Relaxed structures: AuBiH4

Hydrostatic pressure was applied to AuBiH4. The atoms and the lattice relaxed at each pressure.

AuBiH4 (Cmmm), at 1.5 GPa, relaxed in PBE+D3(BJ) (GPAW) (doubtful):
{"group": "Cmmm", "cell": {"a": 6.427, "b": 6.991, "c": 3.236}, "sites": [["Au", "2a", 0, 0, 0], ["Bi", "2c", 0, 0.5, 0.5], ["H", "4h", 0.165, 0, 0.5], ["H", "4i", 0, 0.2496, 0]]}

AuBiH4 (Cmmm), at 3 GPa, relaxed in PBE+D3(BJ) (GPAW) (doubtful):
{"group": "Cmmm", "cell": {"a": 6.328, "b": 6.809, "c": 3.275}, "sites": [["Au", "2a", 0, 0, 0], ["Bi", "2c", 0, 0.5, 0.5], ["H", "4h", 0.1624, 0, 0.5], ["H", "4i", 0, 0.258, 0]]}

AuBiH4 (Cmmm), at 4.5 GPa, relaxed in PBE+D3(BJ) (GPAW) (doubtful):
{"group": "Cmmm", "cell": {"a": 6.262, "b": 6.716, "c": 3.284}, "sites": [["Au", "2a", 0, 0, 0], ["Bi", "2c", 0, 0.5, 0.5], ["H", "4h", 0.1613, 0, 0.5], ["H", "4i", 0, 0.2619, 0]]}

AuBiH4 (Cmmm), at 6 GPa, relaxed in PBE+D3(BJ) (GPAW) (doubtful):
{"group": "Cmmm", "cell": {"a": 6.204, "b": 6.637, "c": 3.291}, "sites": [["Au", "2a", 0, 0, 0], ["Bi", "2c", 0, 0.5, 0.5], ["H", "4h", 0.1604, 0, 0.5], ["H", "4i", 0, 0.265, 0]]}
